Crystal record: Ti2CoGa3 (P63/mmc)

The starting structure is a calculated one from the Alexandria database (agm002322595).

How was it computed?
r2SCAN: meta-GGA DFT (our DFT code), gave the structure
HSE06: hybrid DFT (our DFT code), at the r2SCAN geometry
PBEsol: plane-wave DFT (our DFT code), relaxed for itself

Computing times, on virtual CPUs of a shared AMD EPYC server
Method | k-points | One run
r2SCAN (our DFT code) | 8×8×4 | 87 s on 1 CPU
r2SCAN (VASP) | 8×8×4 | not given
PBEsol (our DFT code) | 8×8×4 | 58 s on 1 CPU
r2SCAN+rVV10 (our DFT code) | 8×8×4 | 41 s on 2 CPUs
HSE06 (our DFT code) | 8×8×4 | 65 s on 16 CPUs
HISS (our DFT code) | 8×8×4 | 59 s on 16 CPUs
PBEsol+DMFT (w2dynamics) | 8×8×4 | not given
One run is the wall time to compute the 12-atom cell from scratch, at fixed geometry with those k-points, plus any analysis of its bands, orbitals and charges, which differs between methods. DMFT's k-points and times are for primitive cells, which can have fewer atoms, and one run covers its bands and all the iterations of its loop.

r2SCAN tends to overstate a metal's moments. HSE06 tends to make a metal's bands too wide and its moments too large, so a GGA is often nearer to measurement. The density of states is a broadened average over interpolated bands, and can be 20% or more from the value at the Fermi level itself. The spins were started parallel, and another order may lie lower.

Where are the atoms?
The crystal is hexagonal (P63/mmc). Its primitive cell in extended XYZ format, in Å:
12
Lattice="5.0405 0 0 -2.5203 4.3652 0 0 0 7.8324" pbc="T T T"
Ti 0 2.91 0.491
Ti 2.52 1.455 7.342
Ti 2.52 1.455 4.407
Ti 0 2.91 3.426
Co 0 0 0
Co 0 0 3.916
Ga 2.52 2.893 1.958
Ga 0 1.472 5.874
Ga -1.245 3.629 5.874
Ga 3.766 0.736 1.958
Ga 1.275 0.736 1.958
Ga 1.245 3.629 5.874

What does the calculation predict?
Property | Method and value
Formation energy (eV/atom) | r2SCAN gives −0.461, PBEsol gives −0.465
Spin moment per atom (μB) | r2SCAN gives 0.45, HSE06 gives 0.56, PBEsol gives 0.30
Volume per atom (Å³) | r2SCAN gives 14.36, PBEsol gives 14.05
Bulk modulus (GPa) | PBEsol gives 149
Density of states within 0.4 eV of E_F (states/eV per atom) | r2SCAN gives 0.51, HSE06 gives 0.29, PBEsol gives 0.84
Shear modulus (GPa) | PBEsol gives 97

It has no band gap in r2SCAN, and the states at the Fermi level are mainly Ti d and Co d. It has none in HSE06 or HISS either. Dynamical mean-field theory (PBEsol+DMFT in w2dynamics; U = 7.3 eV and J = 0.88 eV on Co d; U = 3.7 eV and J = 0.57 eV on Ti d) describes the paramagnet at 600 K. Such results depend on U and J. The paramagnet is a Fermi liquid. It has a mass enhancement of 1.4 and no large unscreened d moment.

What is known of its stability?
At 0 K, PBEsol finds no imaginary vibration at the zone centre.